Y3NbO7 (C2221)

Y3NbO7 was derived from Y3TaO7 (C2221) by replacing Ta by Nb.

Structure relaxed by r2SCAN in the program VASP. Also run on that structure: the hybrid HSE06 (VASP). Relaxed separately: PBEsol (VASP).

Computing times, on virtual CPUs of a shared Intel Xeon server
Method | k-points | One run
r2SCAN (VASP) | 3×3×3 | 5 min on 2 CPUs
PBEsol (VASP) | 3×3×3 | 5 min on 1 CPU
OFR2 (VASP) | 3×3×3 | 3.2 min on 2 CPUs
SCAN (VASP) | 3×3×3 | 9.8 min on 1 CPU
HSE06 (VASP) | 2×2×2 | 7.4 min on 16 CPUs
One run is the wall time to compute the 22-atom cell from scratch, at fixed geometry with those k-points, plus any analysis of its bands, orbitals and charges, which differs between methods.

The crystal is orthorhombic (C2221). Its primitive cell in extended XYZ format, in Å:
22
Lattice="3.7564 -5.2442 0 3.7564 5.2442 0 0 0 7.4293" pbc="T T T"
O 3.756 -3.781 5.572
O 3.756 3.781 1.857
O 3.756 -0.722 5.572
O 3.756 0.722 1.857
O 3.756 3.892 5.572
O 3.756 -3.892 1.857
O 5.102 -1.342 0.331
O 2.411 1.342 4.045
O 5.102 1.342 7.099
O 2.411 -1.342 3.384
O 5.301 -1.291 3.541
O 2.212 1.291 7.255
O 5.301 1.291 3.889
O 2.212 -1.291 0.174
Y 7.252 0 3.715
Y 0.261 0 0
Y 5.502 -2.433 5.638
Y 2.011 2.433 1.923
Y 5.502 2.433 1.791
Y 2.011 -2.433 5.506
Nb 3.738 0 3.715
Nb 3.775 0 0

Property | Method and value
Band gap (eV) | r2SCAN gives 3.34, HSE06 gives 4.41, PBEsol gives 2.90
Formation energy (eV/atom) | r2SCAN gives −3.709, PBEsol gives −3.479
Volume per atom (Å³) | r2SCAN gives 13.30, PBEsol gives 13.07
Mean static permittivity | PBEsol gives 27.1

In r2SCAN the gap is indirect; the valence edge is mainly O p; the conduction edge is mainly Nb d.

A sample of this composition has been made, with a cell that fits Fm-3m (Winiarz et al., 2018).

At 0 K, PBEsol finds no imaginary vibration at the zone centre.